Crystal record: La4NbZrO10 (Amm2)

This crystal was derived from La4HfZrO10 (Amm2; itself made from La2HfO5 by substitution) by replacing Hf by Nb.

Method
The geometry is from r2SCAN (VASP, 520 eV cutoff) under symmetry constraints. Values from PBEsol (VASP) and the machine-learned potential MACE-MPA-0 follow a separate relaxation.

Computing times, on virtual CPUs of a shared Intel Xeon server
Method | k-points | One run
r2SCAN (VASP) | 3×9×9 | 7.4 min on 16 CPUs
PBEsol (VASP) | 3×9×9 | 3.5 min on 16 CPUs
rMS-RPBEl (VASP) | 3×9×9 | 6.4 min on 12 CPUs
rSCAN (VASP) | 3×9×9 | 7.4 min on 12 CPUs
MACE-MPA-0 | n/a | under 1 s on 1 CPU
One run is the wall time to compute the 16-atom cell from scratch, at fixed geometry with those k-points, plus any analysis of its bands, orbitals and charges, which differs between methods.

Optical values are for the mean permittivity over polarisations, from direct transitions, broadened by 0.1 eV or more, and lack excitons, local fields and phonons. They have a k-mesh of their own (4×12×12), which can leave them a few per cent off. In tests on transparent crystals, the index at 589 nm was typically 11% too high in PBEsol and 6% too high in r2SCAN. In tests on known crystals, the index and extinction at 193 nm were typically 0.1 off, and at times 0.6. The density of states is a broadened average over interpolated bands, and can be 20% or more from the value at the Fermi level itself.

Structure
The crystal is orthorhombic, Amm2 (No. 38), with a = 11.088 Å, b = 4.169 Å, c = 12.047 Å. Its sites are O 4c (0.3675, 0, 0.0498), 4c (0.3425, 0, 0.2789), 2a (0, 0, 0.2919), 2b (1/2, 0, 0.7188), 4c (0.1246, 0, 0.9473), 4c (0.1529, 0, 0.7203); Zr 2b (1/2, 0, 0.1674); La 4c (0.1749, 0, 0.1384), 4c (0.3208, 0, 0.8606); Nb 2a (0, 0, 0.8313).

Properties
Property | r2SCAN | PBEsol | MACE-MPA-0
Formation energy (eV/atom) | −3.519 | −3.304 | −3.419
Volume per atom (Å³) | 17.40 | 17.05 | 17.74
Reflectance at 589 nm (%) | 9.6 | 11.2 | n/a
Refractive index at 589 nm | 1.88 | 1.99 | n/a
Extinction coefficient at 193 nm | 1.04 | 1.16 | n/a
Density of states within 0.4 eV of E_F (states/eV per atom) | 0.38 | 0.36 | n/a

It has no band gap in r2SCAN.

Stability
At 0 K, MACE-MPA-0 finds it unstable, with imaginary vibration at the zone centre (down to 142i cm⁻¹).